Triclinic Al3Ga5C2O8 from first principles

Al3Ga5C2O8 was modelled from Al4CO4 (Cmc21) by replacing 62.5% of the Al by Ga in an ordered pattern.

How was it computed?
r2SCAN: meta-GGA DFT (our DFT code), gave the structure
HSE06: hybrid DFT (VASP), at the r2SCAN geometry

Computing times, on virtual CPUs of a shared AMD EPYC server
Method | k-points | One run
r2SCAN (our DFT code) | 4×4×2 | 68 s on 1 CPU
r2SCAN+D4 (our DFT code) | 4×4×2 | 44 s on 1 CPU
HISS (our DFT code) | 2×2×1 | 46 s on 1 CPU
HSE06 (VASP) | 2×2×1 | not given
One run is the wall time to compute the 18-atom cell from scratch, at fixed geometry with those k-points, plus any analysis of its bands, orbitals and charges, which differs between methods.

The formation energy's elemental references include diamond-cubic C.

Where are the atoms?
The crystal is triclinic (P1). Its primitive cell in extended XYZ format, in Å:
18
Lattice="2.9309 -4.3504 0.0207 2.9305 4.3502 0.0097 0.0482 -0.0117 9.2669" pbc="T T T"
C 2.926 -2.614 6.276
C 2.904 2.655 1.664
O 2.993 -2.71 3.169
O 3.013 2.664 7.793
O 2.992 -0.552 1.883
O 3.017 0.501 6.486
O 1.491 0.581 8.968
O 4.432 -0.636 4.346
O 4.49 0.606 8.932
O 1.495 -0.609 4.384
Ga 2.955 -3.816 4.734
Ga 2.931 3.808 0.065
Ga 2.941 0.917 0.797
Ga 1.57 1.46 7.295
Ga 1.557 -1.477 2.695
Al 2.965 -0.863 5.399
Al 4.247 -1.452 2.752
Al 4.275 1.426 7.351

What is known of its stability?
At 0 K, r2SCAN finds no imaginary vibration at the zone centre. Its r2SCAN energy of mixing from Al4CO4 and Ga4CO4 in the Cmc21 structure is −3 meV/atom.

What does the calculation predict?
Band gap (eV): r2SCAN gives 3.64, HSE06 gives 4.58
Formation energy (eV/atom): r2SCAN gives −1.902
Volume per atom (Å³): r2SCAN gives 13.13
Mean static permittivity: r2SCAN gives 6.8

In r2SCAN the gap is nearly direct; the valence edge is mainly C p and O p. VdW-DF2 in the program VASP disagrees on the volume per atom, giving 14.14 Å³.